Trigonal Zr3TaGa2C2 from first principles

Zr3TaGa2C2 was derived from Zr3NbGa2C2 (P3m1) by rearranging the Zr and Nb atoms into a pattern of space group P-3m1, then replacing Nb by Ta.

How was it computed?
The geometry is from r2SCAN (VASP, 520 eV cutoff) under symmetry constraints. Values from PBEsol (VASP) and the machine-learned potential PET-OMat-S follow a separate relaxation.

Computing times, on virtual CPUs of a shared Intel Xeon server
Method | k-points | One run
r2SCAN (VASP) | 12×12×1 | not given
r2SCAN (GPAW) | 12×12×1 | 19 min on 8 CPUs
PBEsol (VASP) | 12×12×1 | not given
OFR2 (VASP) | 12×12×1 | not given
PET-OMat-S | n/a | under 1 s on 1 CPU
One run is the wall time to compute the 16-atom cell from scratch, at fixed geometry with those k-points, plus any analysis of its bands, orbitals and charges, which differs between methods.

The formation energy's elemental references include diamond-cubic C. The density of states is a broadened average over interpolated bands, and can be 20% or more from the value at the Fermi level itself.

Where are the atoms?
The crystal is trigonal (P-3m1). Its primitive cell in fractional coordinates:
a, b, c = 3.272, 3.272, 27.956 Å; α, β, γ = 90°, 90°, 120°
C 0.6667 0.3333 0.2145
C 0.6667 0.3333 0.7024
C 0.6667 0.3333 0.4585
C 0.6667 0.3333 0.9585
Ga 0 0 0.3318
Ga 0 0 0.8311
Ga 0.3333 0.6667 0.0859
Ga 0.3333 0.6667 0.5852
Zr 0 0 0.0042
Zr 0 0 0.5044
Zr 0 0 0.1672
Zr 0.3333 0.6667 0.7497
Zr 0.3333 0.6667 0.4125
Zr 0.3333 0.6667 0.9127
Ta 0 0 0.6615
Ta 0.3333 0.6667 0.2554

What does the calculation predict?
Formation energy (eV/atom): r2SCAN gives −0.803, PBEsol gives −0.753, PET-OMat-S gives −0.723
Volume per atom (Å³): r2SCAN gives 16.20, PBEsol gives 15.85, PET-OMat-S gives 16.37
Bulk modulus (GPa): PET-OMat-S gives 132
Density of states within 0.4 eV of E_F (states/eV per atom): r2SCAN gives 0.32, PBEsol gives 0.35

It has no band gap in r2SCAN, and the states at the Fermi level are mainly Zr d and Ta d.

What is known of its stability?
At 0 K, PET-OMat-S finds no imaginary vibration in a supercell of 64 atoms.